Relaxed structures: C2Cl4N3P

Biaxial strain was applied to C2Cl4N3P in the (001) plane. Positive strain is tensile. Indices refer to the conventional cell of the ordered crystal (Cmcm). The atoms and the rest of the lattice relaxed, so that the only stress is the imposed one.

C2Cl4N3P (Cmcm), relaxed in rev-vdW-DF2 (CP2K):
{"group": "Cmcm", "cell": {"a": 6.989, "b": 12.755, "c": 8.617}, "sites": [["C", "8f", 0, 0.2244, 0.6175], ["Cl", "8f", 0, 0.3032, 0.0495], ["Cl", "8g", 0.2266, 0.0444, 0.25], ["N", "4c", 0, 0.2801, 0.75], ["N", "8f", 0, 0.1223, 0.5928], ["P", "4c", 0, 0.0511, 0.75]]}

C2Cl4N3P (Cmcm), -0.5% biaxial strain in the (001) plane, relaxed in HSE06+D3 (VASP):
{"group": "Cmcm", "cell": {"a": 7.248, "b": 12.81, "c": 8.779}, "sites": [["C", "8f", 0, 0.2268, 0.6211], ["Cl", "8f", 0, 0.3029, 0.0404], ["Cl", "8g", 0.2144, 0.038, 0.25], ["N", "4c", 0, 0.2816, 0.75], ["N", "8f", 0, 0.126, 0.5986], ["P", "4c", 0, 0.0554, 0.75]]}

C2Cl4N3P (Cmcm), -0.5% biaxial strain in the (001) plane, relaxed in rVV10 (our DFT code):
{"group": "Cmcm", "cell": {"a": 6.931, "b": 12.682, "c": 8.57}, "sites": [["C", "8f", 0, 0.2251, 0.6167], ["Cl", "8f", 0, 0.3047, 0.0514], ["Cl", "8g", 0.2292, 0.0453, 0.25], ["N", "4c", 0, 0.2808, 0.75], ["N", "8f", 0, 0.1228, 0.5917], ["P", "4c", 0, 0.0505, 0.75]]}

C2Cl4N3P (Cmcm), -0.5% biaxial strain in the (001) plane, relaxed in r2SCAN+D3(BJ) (our DFT code):
{"group": "Cmcm", "cell": {"a": 6.972, "b": 12.744, "c": 8.616}, "sites": [["C", "8f", 0, 0.2221, 0.1187], ["Cl", "8f", 0, 0.3, 0.5472], ["Cl", "8g", 0.2247, 0.0444, 0.75], ["N", "4c", 0, 0.2774, 0.25], ["N", "8f", 0, 0.1209, 0.0948], ["P", "4c", 0, 0.0497, 0.25]]}

C2Cl4N3P (Cmcm), -0.5% biaxial strain in the (001) plane, relaxed in rev-vdW-DF2 (CP2K):
{"group": "Cmcm", "cell": {"a": 6.953, "b": 12.694, "c": 8.62}, "sites": [["C", "8f", 0, 0.2244, 0.6175], ["Cl", "8f", 0, 0.3037, 0.0493], ["Cl", "8g", 0.2277, 0.0454, 0.25], ["N", "4c", 0, 0.2803, 0.75], ["N", "8f", 0, 0.1219, 0.5928], ["P", "4c", 0, 0.0504, 0.75]]}

C2Cl4N3P (Cmcm), +0.5% biaxial strain in the (001) plane, relaxed in HSE06+D3 (VASP):
{"group": "Cmcm", "cell": {"a": 7.321, "b": 12.939, "c": 8.764}, "sites": [["C", "8f", 0, 0.2261, 0.1209], ["Cl", "8f", 0, 0.3014, 0.5409], ["Cl", "8g", 0.2122, 0.0364, 0.75], ["N", "4c", 0, 0.2804, 0.25], ["N", "8f", 0, 0.1263, 0.0984], ["P", "4c", 0, 0.0563, 0.25]]}

C2Cl4N3P (Cmcm), +0.5% biaxial strain in the (001) plane, relaxed in rVV10 (our DFT code):
{"group": "Cmcm", "cell": {"a": 7.001, "b": 12.809, "c": 8.561}, "sites": [["C", "8f", 0, 0.2242, 0.1167], ["Cl", "8f", 0, 0.3029, 0.5517], ["Cl", "8g", 0.227, 0.044, 0.75], ["N", "4c", 0, 0.2795, 0.25], ["N", "8f", 0, 0.1228, 0.0917], ["P", "4c", 0, 0.0512, 0.25]]}

C2Cl4N3P (Cmcm), +0.5% biaxial strain in the (001) plane, relaxed in r2SCAN+D3(BJ) (our DFT code):
{"group": "Cmcm", "cell": {"a": 7.042, "b": 12.872, "c": 8.611}, "sites": [["C", "8f", 0, 0.2211, 0.6187], ["Cl", "8f", 0, 0.2981, 0.0473], ["Cl", "8g", 0.2225, 0.0431, 0.25], ["N", "4c", 0, 0.276, 0.75], ["N", "8f", 0, 0.1209, 0.5948], ["P", "4c", 0, 0.0503, 0.75]]}

C2Cl4N3P (Cmcm), +0.5% biaxial strain in the (001) plane, relaxed in rev-vdW-DF2 (CP2K):
{"group": "Cmcm", "cell": {"a": 7.023, "b": 12.822, "c": 8.613}, "sites": [["C", "8f", 0, 0.2263, 0.1175], ["Cl", "8f", 0, 0.3045, 0.5496], ["Cl", "8g", 0.2253, 0.0415, 0.75], ["N", "4c", 0, 0.2817, 0.25], ["N", "8f", 0, 0.1247, 0.0928], ["P", "4c", 0, 0.0538, 0.25]]}

C2Cl4N3P (Cmcm), +1% biaxial strain in the (001) plane, relaxed in HSE06+D3 (VASP):
{"group": "Cmcm", "cell": {"a": 7.357, "b": 13.003, "c": 8.751}, "sites": [["C", "8f", 0, 0.2263, 0.6207], ["Cl", "8f", 0, 0.3012, 0.0413], ["Cl", "8g", 0.2112, 0.035, 0.25], ["N", "4c", 0, 0.2804, 0.75], ["N", "8f", 0, 0.127, 0.5982], ["P", "4c", 0, 0.0574, 0.75]]}

C2Cl4N3P (Cmcm), +1% biaxial strain in the (001) plane, relaxed in rVV10 (our DFT code):
{"group": "Cmcm", "cell": {"a": 7.035, "b": 12.873, "c": 8.557}, "sites": [["C", "8f", 0, 0.2238, 0.1167], ["Cl", "8f", 0, 0.302, 0.5518], ["Cl", "8g", 0.2259, 0.0433, 0.75], ["N", "4c", 0, 0.2788, 0.25], ["N", "8f", 0, 0.1228, 0.0917], ["P", "4c", 0, 0.0515, 0.25]]}

C2Cl4N3P (Cmcm), +1% biaxial strain in the (001) plane, relaxed in r2SCAN+D3(BJ) (our DFT code):
{"group": "Cmcm", "cell": {"a": 7.078, "b": 12.936, "c": 8.61}, "sites": [["C", "8f", 0, 0.2205, 0.6187], ["Cl", "8f", 0, 0.2972, 0.0474], ["Cl", "8g", 0.2214, 0.0425, 0.25], ["N", "4c", 0, 0.2752, 0.75], ["N", "8f", 0, 0.1208, 0.5948], ["P", "4c", 0, 0.0506, 0.75]]}

C2Cl4N3P (Cmcm), +1% biaxial strain in the (001) plane, relaxed in rev-vdW-DF2 (CP2K):
{"group": "Cmcm", "cell": {"a": 7.058, "b": 12.885, "c": 8.61}, "sites": [["C", "8f", 0, 0.226, 0.6175], ["Cl", "8f", 0, 0.3038, 0.0497], ["Cl", "8g", 0.2242, 0.0406, 0.25], ["N", "4c", 0, 0.2812, 0.75], ["N", "8f", 0, 0.1248, 0.5927], ["P", "4c", 0, 0.0543, 0.75]]}

C2Cl4N3P (Cmcm), +1% biaxial strain in the (001) plane, other dimensions held, relaxed in HSE06+D3 (VASP):
{"group": "Cmcm", "cell": {"a": 7.357, "b": 13.003, "c": 8.767}, "sites": [["C", "8f", 0, 0.2258, 0.621], ["Cl", "8f", 0, 0.3008, 0.0408], ["Cl", "8g", 0.2112, 0.0354, 0.25], ["N", "4c", 0, 0.2799, 0.75], ["N", "8f", 0, 0.1265, 0.5985], ["P", "4c", 0, 0.0569, 0.75]]}

C2Cl4N3P (Cmcm), +1% biaxial strain in the (001) plane, other dimensions held, relaxed in rVV10 (our DFT code):
{"group": "Cmcm", "cell": {"a": 7.035, "b": 12.873, "c": 8.565}, "sites": [["C", "8f", 0, 0.2237, 0.1168], ["Cl", "8f", 0, 0.3019, 0.5515], ["Cl", "8g", 0.2259, 0.0434, 0.75], ["N", "4c", 0, 0.2788, 0.25], ["N", "8f", 0, 0.1228, 0.0918], ["P", "4c", 0, 0.0514, 0.25]]}

C2Cl4N3P (Cmcm), +1% biaxial strain in the (001) plane, other dimensions held, relaxed in r2SCAN+D3(BJ) (our DFT code):
{"group": "Cmcm", "cell": {"a": 7.078, "b": 12.936, "c": 8.616}, "sites": [["C", "8f", 0, 0.2204, 0.6188], ["Cl", "8f", 0, 0.297, 0.0472], ["Cl", "8g", 0.2214, 0.0427, 0.25], ["N", "4c", 0, 0.275, 0.75], ["N", "8f", 0, 0.1206, 0.5949], ["P", "4c", 0, 0.0504, 0.75]]}

C2Cl4N3P (Cmcm), +1% biaxial strain in the (001) plane, other dimensions held, relaxed in rev-vdW-DF2 (CP2K):
{"group": "Cmcm", "cell": {"a": 7.058, "b": 12.885, "c": 8.617}, "sites": [["C", "8f", 0, 0.2261, 0.6176], ["Cl", "8f", 0, 0.3039, 0.0495], ["Cl", "8g", 0.2242, 0.0405, 0.25], ["N", "4c", 0, 0.2813, 0.75], ["N", "8f", 0, 0.1249, 0.5929], ["P", "4c", 0, 0.0544, 0.75]]}
